Ga2TaSbO8 (Cmmm)

The starting structure is a calculated one from the Alexandria database (agm004901444).

Structure relaxed by r2SCAN in our DFT code. Also run on that structure: the hybrid HSE06 (our DFT code). Relaxed separately: PBEsol (our DFT code).

Computing times, on virtual CPUs of a shared AMD EPYC server
Method | k-points | One run
r2SCAN (our DFT code) | 6×6×4 | 37 s on 1 CPU
PBEsol (our DFT code) | 6×6×4 | 25 s on 1 CPU
r2SCAN (our DFT code, second run) | 6×6×4 | 37 s on 1 CPU
HSE06 (our DFT code) | 3×3×2 | 31 s on 1 CPU
LC-ωPBE (our DFT code) | 3×3×2 | 35 s on 1 CPU
RPA@r2SCAN (VASP) | n/a | not given
One run is the wall time to compute the 12-atom cell from scratch, at fixed geometry with those k-points, plus any analysis of its bands, orbitals and charges, which differs between methods. The RPA's time for a cell covers about twenty starts of its program, on the primitive cell and several k-meshes, which count as one run.

Spin-orbit coupling is left out of the properties listed below, though the crystal holds Sb. A static permittivity above about 25 can be sensitive to the pseudopotential for Ta. Programs then differ by 10 to 40%, and two that agree can share an error.

The crystal is orthorhombic (Cmmm). Its primitive cell in extended XYZ format, in Å:
12
Lattice="3.2099 -3.3057 0 3.2099 3.3057 0 0 0 6.1176" pbc="T T T"
O 1.25 0 0
O 5.17 0 0
O 1.252 0 3.059
O 5.168 0 3.059
O 3.21 -1.291 1.526
O 3.21 1.291 4.592
O 3.21 1.291 1.526
O 3.21 -1.291 4.592
Ga 0 0 1.523
Ga 0 0 4.595
Sb 3.21 0 3.059
Ta 3.21 0 0

Property | Method and value
Band gap (eV) | r2SCAN gives 2.35, HSE06 gives 3.49, PBEsol gives 1.63
Formation energy (eV/atom) | r2SCAN gives −2.199, PBEsol gives −2.040
Volume per atom (Å³) | r2SCAN gives 10.82, PBEsol gives 10.88
Mean static permittivity | r2SCAN gives 23.4, PBEsol gives 27.6
Bulk modulus (GPa) | PBEsol gives 204

In r2SCAN the gap is indirect; the valence edge is mainly O p; the conduction edge is mainly Ta d and Sb s. LC-ωPBE typically makes a semiconductor's gap 4.5 eV too wide. The hybrid LC-ωPBE in our DFT code disagrees on the band gap, giving 9.15 eV.

At 0 K, r2SCAN finds no imaginary vibration at the zone centre. The RPA's numerical error is about 5 meV per atom in a crystal with a clear gap and 15 in one without, or at times three times that, so it doesn't resolve smaller differences. In RPA@r2SCAN (VASP), at the r2SCAN geometry, this crystal's formation energy from the elements is −2.198 eV/atom.